Crystal record: TaMoCo2Al4 (Pmm2)

TaMoCo2Al4 was built from TiMoCo2Al4 (Pmm2; itself made from TiMoAl6 by substitution) by replacing Ti by Ta.

Method
We optimised the atoms and lattice with plane-wave PBE in VASP, keeping the symmetry.

Computing times, on virtual CPUs of a shared server
Method | k-points | One run
PBE (VASP) | 10×10×5 | 4 min on 4 CPUs
One run is the wall time to compute the 8-atom cell from scratch, at fixed geometry with those k-points, plus any analysis of its bands, orbitals and charges, which differs between methods.

The density of states is a broadened average over interpolated bands, and can be 20% or more from the value at the Fermi level itself. Bulk TaMoCo2Al4 was computed with parallel spins. At its relaxed geometry under PBE, one antiparallel start ends about 45 meV per magnetic atom lower, so the moment, gap and stability given are not the ground state's.

Structure
The crystal is orthorhombic (Pmm2). Its primitive cell in extended XYZ format, in Å:
8
Lattice="3.7021 0 0 0 3.8618 0 0 0 8.0418" pbc="T T T"
Al 0 0 4.254
Al 0 1.931 1.844
Al 1.851 0 1.878
Al 0 1.931 6.15
Ta 1.851 1.931 4.077
Co 1.851 1.931 7.969
Co 1.851 0 6.109
Mo 0 0 7.928

Properties
Property | PBE
Formation energy (eV/atom) | −0.144
Spin moment per atom (μB) | 0.20
Volume per atom (Å³) | 14.37
Density of states at E_F (states/eV per atom) | 0.88

It has no band gap in PBE, and the states at the Fermi level are mainly Co d and Mo d. The machine-learned potential MACE-MPA-0 has no result, as it relaxes the crystal to another structure. The force field EAM has no result, as it relaxes the crystal to another structure.